Hexagonal CaLaSn from first principles

CaLaSn was built from La2Pb (P63/mmc; itself made from La2In by substitution) by replacing Pb by Sn, then replacing 50% of the La by Ca in an ordered pattern.

Structure relaxed by PBE in a DFT program. Relaxed separately: the machine-learned potential PET-MAD-S 1.6 and r2SCAN.

Computing times, on virtual CPUs of a shared Intel Xeon (Granite Rapids) server
Method | k-points | One run
PBE | 8×8×5 | 20 s on 1 CPU
r2SCAN | 8×8×5 | 26 s on 1 CPU
PET-MAD-S 1.6 | n/a | under 1 s on 1 CPU
One run is the wall time to compute the 6-atom cell from scratch, at fixed geometry with those k-points, plus any analysis of its bands, orbitals and charges, which differs between methods.

The density of states is a broadened average over interpolated bands, and can be 20% or more from the value at the Fermi level itself.

Formation energy (eV/atom): PBE gives −0.610, PET-MAD-S 1.6 gives −0.701, r2SCAN gives −0.712
Volume per atom (Å³): PBE gives 31.43, PET-MAD-S 1.6 gives 30.68, r2SCAN gives 31.25
Bulk modulus (GPa): PET-MAD-S 1.6 gives 45
Density of states within 0.4 eV of E_F (states/eV per atom): PBE gives 0.76, r2SCAN gives 0.66

It has no band gap in PBE.

At 0 K, PET-MAD-S 1.6 finds a vibration that is very soft or unstable.

data_CaLaSn
_symmetry_space_group_name_H-M 'P63/mmc'
_symmetry_Int_Tables_number 194
_cell_length_a 5.506
_cell_length_b 5.506
_cell_length_c 7.182
_cell_angle_alpha 90
_cell_angle_beta 90
_cell_angle_gamma 120
loop_
_atom_site_label
_atom_site_fract_x
_atom_site_fract_y
_atom_site_fract_z
La1 0 0 0
Ca1 0.6667 0.3333 0.25
Sn1 0.3333 0.6667 0.25